Crystal record: Ge2S3Te (P3m1)

Ge2S3Te was built from Sn2S3Te (P3m1; itself made from SnS2 by substitution) by replacing Sn by Ge.

The geometry is from PBE+D3(BJ) (GPAW, 550 eV cutoff) under symmetry constraints.

Computing times, on virtual CPUs of a shared server
Method | k-points | One run
PBE+D3(BJ) (GPAW) | 11×11×3 | 52 s on 2 CPUs
One run is the wall time to compute the 6-atom cell from scratch, at fixed geometry with those k-points, plus any analysis of its bands, orbitals and charges, which differs between methods.

The density of states is a broadened average over interpolated bands, and can be 20% or more from the value at the Fermi level itself. The formation energy's elemental references include the S8 molecule.

The crystal is trigonal (P3m1). Its primitive cell in fractional coordinates:
a, b, c = 3.435, 3.435, 12.374 Å; α, β, γ = 90°, 90°, 120°
S 0.6667 0.3333 0.2534
S 0 0 0.0178
S 0 0 0.4786
Ge 0.3333 0.6667 0.3651
Ge 0.6667 0.3333 0.9087
Te 0.3333 0.6667 0.7263

Property | PBE+D3(BJ)
Formation energy (eV/atom) | −0.252
Volume per atom (Å³) | 21.07
Density of states at E_F (states/eV per atom) | 0.36

It has no band gap in PBE+D3(BJ), and the states at the Fermi level are mainly Te p and S p.